BaPbSO5 (Cm)

BaPbSO5 was derived from Pb2SO5 (C2/m) by replacing 50% of the Pb by Ba in an ordered pattern.

Method
PBE: plane-wave DFT (Quantum ESPRESSO), gave the structure
PBE0@PBE: hybrid DFT (GPAW), at the PBE geometry
SevenNet-l3i5: machine-learned potential, relaxed for itself

Computing times, on virtual CPUs of a shared server
Method | k-points | One run
PBE (Quantum ESPRESSO) | 5×5×4 | 4.7 min on 8 CPUs
r2SCAN (VASP) | 5×5×4 | not given
PBE0@PBE (GPAW) | 3×3×2 | not given
SevenNet-l3i5 | n/a | under 1 s on 1 CPU
One run is the wall time to compute the 16-atom cell from scratch, at fixed geometry with those k-points, plus any analysis of its bands, orbitals and charges, which differs between methods.

The PBE0@PBE k-mesh misses a band edge, which was reached by a step of 0.20 eV along the PBE bands. Spin-orbit coupling is left out of the properties listed below, though the crystal holds Pb. The formation energy's elemental references include the S8 molecule.

Structure
data_BaPbSO5
_symmetry_space_group_name_H-M 'Cm'
_symmetry_Int_Tables_number 8
_cell_length_a 14.352
_cell_length_b 5.9
_cell_length_c 7.439
_cell_angle_alpha 90
_cell_angle_beta 115.14
_cell_angle_gamma 90
loop_
_atom_site_label
_atom_site_fract_x
_atom_site_fract_y
_atom_site_fract_z
O1 0.4999 0.248 0.9969
O2 0.7098 0 0.2918
O3 0.282 0 0.7002
O4 0.1434 0.2058 0.7402
O5 0.3529 0.2891 0.2817
O6 0.8811 0 0.5822
O7 0.1088 0 0.4291
S1 0.8246 0 0.3605
S2 0.1692 0 0.6491
Pb1 0.5218 0 0.2317
Ba1 0.4741 0 0.6874
Ba2 0.1652 0 0.1099
Pb2 0.8714 0 0.9205

Stability
At 0 K, SevenNet-l3i5 finds no imaginary vibration at the zone centre. Its PBE energy of mixing from Pb2SO5 and Ba2SO5 in the C2/m structure is −45 meV/atom.

Properties
Band gap (eV): PBE gives 3.51, PBE0@PBE gives 5.58
Formation energy (eV/atom): PBE gives −1.888, SevenNet-l3i5 gives −1.902
Volume per atom (Å³): PBE gives 17.82, SevenNet-l3i5 gives 17.82
Bulk modulus (GPa): SevenNet-l3i5 gives 33

In PBE the gap is indirect; the valence edge is mainly O p.